Relaxed structures: Sr2Sc2O5

Hydrostatic pressure was applied to Sr2Sc2O5. The atoms and the lattice relaxed at each pressure.

Sr2Sc2O5 (C2/m), at 2.5 GPa, relaxed in r2SCAN:
{"group": "C2/m", "cell": {"a": 11.434, "b": 4.045, "c": 6.483, "beta": 124.45}, "sites": [["O", "2a", 0, 0, 0], ["O", "4i", 0.1184, 0, 0.7318], ["O", "4i", 0.1524, 0.5, 0.3892], ["Sc", "4i", 0.1153, 0, 0.4158], ["Sr", "4i", 0.1246, 0.5, 0.968]]}

Sr2Sc2O5 (C2/m), at 2.5 GPa, relaxed in PBEsol:
{"group": "C2/m", "cell": {"a": 11.379, "b": 4.015, "c": 6.451, "beta": 124.46}, "sites": [["O", "2a", 0, 0, 0], ["O", "4i", 0.118, 0, 0.7322], ["O", "4i", 0.1525, 0.5, 0.3873], ["Sc", "4i", 0.1152, 0, 0.4156], ["Sr", "4i", 0.1249, 0.5, 0.9695]]}

Sr2Sc2O5 (C2/m), at 5 GPa, relaxed in r2SCAN:
{"group": "C2/m", "cell": {"a": 11.36, "b": 4.034, "c": 6.433, "beta": 124.42}, "sites": [["O", "2a", 0, 0, 0], ["O", "4i", 0.1184, 0, 0.7324], ["O", "4i", 0.1523, 0.5, 0.3897], ["Sc", "4i", 0.1154, 0, 0.4152], ["Sr", "4i", 0.1245, 0.5, 0.9669]]}

Sr2Sc2O5 (C2/m), at 5 GPa, relaxed in PBEsol:
{"group": "C2/m", "cell": {"a": 11.305, "b": 4.006, "c": 6.394, "beta": 124.43}, "sites": [["O", "2a", 0, 0, 0], ["O", "4i", 0.1182, 0, 0.733], ["O", "4i", 0.1523, 0.5, 0.3879], ["Sc", "4i", 0.1151, 0, 0.4147], ["Sr", "4i", 0.1249, 0.5, 0.9682]]}

Sr2Sc2O5 (C2/m), at 10 GPa, relaxed in r2SCAN:
{"group": "C2/m", "cell": {"a": 11.22, "b": 4.014, "c": 6.338, "beta": 124.33}, "sites": [["O", "2a", 0, 0, 0], ["O", "4i", 0.1185, 0, 0.7335], ["O", "4i", 0.152, 0.5, 0.3911], ["Sc", "4i", 0.1153, 0, 0.4139], ["Sr", "4i", 0.1245, 0.5, 0.965]]}

Sr2Sc2O5 (C2/m), at 10 GPa, relaxed in PBEsol:
{"group": "C2/m", "cell": {"a": 11.161, "b": 3.984, "c": 6.301, "beta": 124.3}, "sites": [["O", "2a", 0, 0, 0], ["O", "4i", 0.1183, 0, 0.7342], ["O", "4i", 0.1521, 0.5, 0.3892], ["Sc", "4i", 0.1152, 0, 0.4136], ["Sr", "4i", 0.1248, 0.5, 0.9664]]}
